Trigonal AuPdSnBi from first principles

This crystal was derived from AuCuSnBi (P3m1; itself made from SnCu by substitution) by replacing Cu by Pd.

Method
VASP relaxed the cell in PBEsol, with PBE PAW potentials (Pd, Sn_d, Au, Bi_d), a 500 eV cutoff, Gaussian smearing of 0.1 eV. A copy was also relaxed with the machine-learned potential MACE-MPA-0.

Computing times, on virtual CPUs of a shared server
Method | k-points | One run
PBEsol (VASP) | 9×9×7 | 1.9 min on 1 CPU
r2SCAN (VASP) | 9×9×7 | 3.7 min on 2 CPUs
MACE-MPA-0 | n/a | under 1 s on 1 CPU
One run is the wall time to compute the 4-atom cell from scratch, at fixed geometry with those k-points, plus any analysis of its bands, orbitals and charges, which differs between methods.

The plasma energy is the unscreened one, from the bands' slopes on the Fermi surface, which was sampled on a fine grid of its own, and not on the k-mesh. It is not the plasmon's energy, which is shifted by transitions between bands. Among metals that have been measured, Drude fits to optical data mostly come within 10% of such values for simple and noble metals. They are up to about 40% lower for transition metals and their compounds, and lower still for strongly correlated ones. The mean over directions is a root mean square. Spin-orbit coupling can matter with Au and Bi: in tests on metals with 5d elements, it lowered the plasma energy by 5% typically and 17% at most. The product ρλ of resistivity and mean free path follows from the Fermi surface alone, which was sampled on a fine grid of its own, and not on the k-mesh. It assumes one mean free path λ for all electrons, and gives neither ρ nor λ by itself. The smaller it is, the less resistivity a thin film's or wire's surfaces add. As a guide to real films it is rough: among metals that have been measured, fits to resistivity against thickness match it for some, and are larger for most, at times tenfold. The mean over directions is a harmonic one. Spin-orbit coupling can matter with Au and Bi: in tests on W and Pt, it raised ρλ by 10 to 25%.

Structure
data_AuPdSnBi
_symmetry_space_group_name_H-M 'P3m1'
_symmetry_Int_Tables_number 156
_cell_length_a 4.298
_cell_length_b 4.298
_cell_length_c 5.582
_cell_angle_alpha 90
_cell_angle_beta 90
_cell_angle_gamma 120
loop_
_atom_site_label
_atom_site_fract_x
_atom_site_fract_y
_atom_site_fract_z
Pd1 0 0 0.9945
Sn1 0.6667 0.3333 0.7671
Au1 0 0 0.5057
Bi1 0.3333 0.6667 0.2327

Properties
Formation energy (eV/atom): PBEsol gives −0.278, MACE-MPA-0 gives −0.280
Volume per atom (Å³): PBEsol gives 22.33, MACE-MPA-0 gives 23.48
Drude plasma energy (mean over directions), in eV: PBEsol gives 6.81
Resistivity times mean free path, ρλ (mean over directions), in 10⁻¹⁶ Ω m²: PBEsol gives 10.9

It has no band gap in PBEsol.

Stability
At 0 K, MACE-MPA-0 finds no imaginary vibration in a supercell of 32 atoms.